Crystal record: Tb5MnBi3 (P63/mcm)

The starting structure is that of Zr5CoSb3 (P63/mcm), with Zr replaced by Tb, Co replaced by Mn, and Sb replaced by Bi.

VASP relaxed the atoms and the lattice in PBE, with PBE PAW potentials (Mn_pv, Tb_3, Bi), a 520 eV cutoff, Gaussian smearing of 0.1 eV and 3×3×4 k-points along the computed cell's own vectors. The spins are collinear and spin–orbit coupling is left out, so no moment has an orbital part. An atom's moment is the part within a sphere round it, so the atoms' moments needn't add up to the cell's. In a test, such moments on V to Ni lay typically 0.2 to 0.4 μB from measured ordered moments. In a test, a search of spin orders like the one below ended with antiparallel spins for three in four known antiferromagnets, and with parallel ones for seven in eight ferromagnets.

Computing times, on virtual CPUs of a shared Intel Xeon server
Method | k-points | Work | Runs | Total CPU time
PBE (VASP) | 3×3×4 | 1 cell of 18 atoms, relaxed | 7 | 3.3 h
A total includes any relaxation, mostly from another method's geometry, and further runs for band edges, spin states, other properties or references, whose cells and meshes can differ.

The 4f electrons of Tb are frozen in the core, as in Tb³⁺, so no computed moment includes theirs. By Hund's rules the free ion has 9 μB, from spin and orbit together, and a crystal's field can lower that. The PBE formation energy is against the pure elements, each relaxed by the same method, and has no fitted corrections. In a test on known compounds, such values lay typically 0.05 eV per atom from measured enthalpies, and over 0.18 in one case of ten. It doesn't show whether the crystal is stable against other compounds.

The crystal is hexagonal (P63/mcm). Its 18-atom cell in POSCAR format:
Tb5MnBi3
1.0
9.403 0 0
-4.7015 8.1432 0
0 0 6.4547
Mn Tb Bi
2 10 6
Direct
0 0 0
0 0 0.5
0.2543 0 0.25
0.7457 0 0.75
0 0.2543 0.25
0 0.7457 0.75
0.7457 0.7457 0.25
0.2543 0.2543 0.75
0.3333 0.6667 0
0.6667 0.3333 0
0.6667 0.3333 0.5
0.3333 0.6667 0.5
0.6115 0 0.25
0.3885 0 0.75
0 0.6115 0.25
0 0.3885 0.75
0.3885 0.3885 0.25
0.6115 0.6115 0.75

Spin moments in μB, without the 4f electrons of Tb, in the same order of atoms:
PBE: 3.19 3.19 −0.12 −0.12 −0.12 −0.12 −0.12 −0.12 0.03 0.03 0.03 0.03 0.04 0.04 0.04 0.04 0.04 0.04

Net spin moment of the 18-atom cell, without the 4f electrons of Tb: PBE gives 6.03 μB
Formation energy: PBE gives −0.482 eV/atom
Volume: PBE gives 27.46 Å³ per atom

In PBE the state given has parallel spins, and no gap or one of under 0.1 eV. Its spins started with sizes of 4 μB on Mn. The crystal was first relaxed from a start with parallel spins, and one other pattern of signs was then tried at that geometry. The first state is the one given. The other had antiparallel spins that cancel, and lay 44 meV per atom of Mn above it. An order that wasn't tried may lie lower. The relaxation kept the symmetry of the atoms and their starting spins. Any distortions of under 0.02 Å were then averaged out.